Trigonal Ag2Ni3Sn2 from first principles

This crystal was derived from Au2Ni3Sn2 (R-3m) by replacing Au by Ag.

The DFT code relaxed the cell in r2SCAN, with the DFT code's soft PAW datasets, plane waves to 500 eV, Gaussian smearing of 0.1 eV. A copy was also relaxed with the hybrid HSE06 and PBEsol.

Computing times, on virtual CPUs of a shared AMD EPYC server
Method | k-points | One run
r2SCAN | 10×10×10 | 92 s on 1 CPU
PBEsol | 10×10×10 | 77 s on 1 CPU
r2SCAN+rVV10 | 10×10×10 | 61 s on 1 CPU
HSE06 | 8×8×8 | 42 s on 8 CPUs
HISS+SOC | 8×8×8 | 2.4 min on 16 CPUs
One run is the wall time to compute the 7-atom cell from scratch, at fixed geometry with those k-points, plus any analysis of its bands, orbitals and charges, which differs between methods.

The properties listed below are for a state with no moment on Ni. The resistivity is only the part that phonons cause in a perfect, ordered crystal, by the Boltzmann equation with harmonic phonons and no thermal expansion. In tests, half of 74 compounds measured 1.1 to 2 times r2SCAN's value, or 1.2 to 2.1 times PBEsol's, in part from their defects. A quarter measured more, carbides often several times as much, and a few about a third less than was computed. The mean over directions is the inverse of the mean conductivity, and is near a polycrystal's value. HSE06 tends to make a metal's bands too wide and its moments too large, so a GGA is often nearer to measurement.

Formation energy (eV/atom): r2SCAN gives −0.001, HSE06 gives −0.085, PBEsol gives −0.087
Volume per atom (Å³): r2SCAN gives 15.72, HSE06 gives 15.76, PBEsol gives 15.37
Resistivity from phonons at 300 K (mean over directions), in μΩ cm: r2SCAN gives 13.3, PBEsol gives 12.1
Bulk modulus (GPa): PBEsol gives 131

It has no band gap in r2SCAN. It has none in HSE06 or HISS+SOC either. The machine-learned potential MACE-MPA-0 disagrees on the bulk modulus, giving 98 GPa.

At 0 K, r2SCAN finds no imaginary vibration in a supercell of 448 atoms.

The crystal is trigonal (R-3m). Its primitive cell in extended XYZ format, in Å:
7
Lattice="-2.1548 3.7322 0 2.1548 3.7322 0 -2.1548 -1.2441 -6.8417" pbc="T T T"
Ni 0 0 0
Ni 0 2.488 -1.302
Ni -2.155 3.732 -5.54
Sn -2.155 1.244 -5.565
Sn 0 4.976 -1.277
Ag 0 2.488 -4.078
Ag -2.155 3.732 -2.764